Relaxed structures: CdSnSbBi

The amount of Al in CdSnSbBi was varied, by putting it in place of one Cd atom in cells of 28 and 16 atoms. In each cell the atoms and the lattice relaxed.

Al substituting for Cd in CdSnSbBi (R3m), 14.3% Al, relaxed in PBEsol (VASP):
{"group": "R3", "cell": {"a": 12.381, "c": 22.404}, "sites": [["Al", "3a", 0, 0, 0.9944], ["Bi", "3a", 0, 0, 0.1215], ["Bi", "9b", 0.046, 0.8082, 0.7855], ["Bi", "9b", 0.1399, 0.4309, 0.121], ["Cd", "9b", 0.0491, 0.8084, 0.6514], ["Cd", "9b", 0.1467, 0.4243, 0.9871], ["Sb", "3a", 0, 0, 0.635], ["Sb", "9b", 0.0543, 0.8149, 0.2995], ["Sb", "9b", 0.1501, 0.4382, 0.6353], ["Sn", "3a", 0, 0, 0.51], ["Sn", "9b", 0.0504, 0.8074, 0.1743], ["Sn", "9b", 0.1458, 0.4339, 0.509]]}

Al substituting for Cd in CdSnSbBi (R3m), 25% Al, relaxed in PBEsol (VASP):
{"group": "R3m", "cell": {"a": 9.34, "c": 22.356}, "sites": [["Al", "3a", 0, 0, 0.0048], ["Bi", "3a", 0, 0, 0.8762], ["Bi", "9b", 0.1734, 0.3468, 0.2142], ["Cd", "9b", 0.1688, 0.3377, 0.3478], ["Sb", "3a", 0, 0, 0.3573], ["Sb", "9b", 0.1724, 0.3449, 0.7022], ["Sn", "3a", 0, 0, 0.4827], ["Sn", "9b", 0.173, 0.346, 0.8288]]}
